Relaxed structures: PtPI

Sheets with different numbers of (0001) layers were taken from layered PtPI, stacked as in the bulk. Indices refer to the conventional cell of the ordered crystal (P3m1). Each sheet stands free in vacuum, and its atoms and in-plane lattice relaxed.

PtPI (P3m1), relaxed in PBE+D3(BJ) (VASP) (doubtful):
{"group": "P3m1", "cell": {"a": 3.731, "c": 5.247}, "sites": [["I", "1c", "2/3", "1/3", 0.2996], ["P", "1a", 0, 0, 0.7465], ["Pt", "1b", "1/3", "2/3", 0.9539]]}

A sheet of PtPI (P3m1), 1 layer, relaxed in PBE+D3(BJ) (VASP):
3
Lattice="3.6292 0 0 -1.8146 3.143 0 0 0 15.8946" pbc="T T F"
P 0 0 6.394
Pt 1.815 1.048 7.59
I 0 2.095 9.495

A sheet of PtPI (P3m1), 2 layers, relaxed in PBE+D3(BJ) (VASP) (doubtful):
6
Lattice="3.6807 0 0 -1.8403 3.1875 0 0 0 21.1283" pbc="T T F"
P 0 0 6.351
Pt 1.84 1.063 7.516
I 0 2.125 9.361
P 0 0 11.77
Pt 1.84 1.063 12.888
I 0 2.125 14.773

A sheet of PtPI (P3m1), 4 layers, relaxed in PBE+D3(BJ) (VASP):
12
Lattice="3.701 0 0 -1.8505 3.2052 0 0 0 31.5958" pbc="T T F"
P 0 0 6.34
Pt 1.851 1.068 7.495
I 0 2.137 9.315
P 0 0 11.686
Pt 1.851 1.068 12.78
I 0 2.137 14.619
P 0 0 16.961
Pt 1.851 1.068 18.036
I 0 2.137 19.93
P 0 0 22.287
Pt 1.851 1.068 23.398
I 0 2.137 25.276
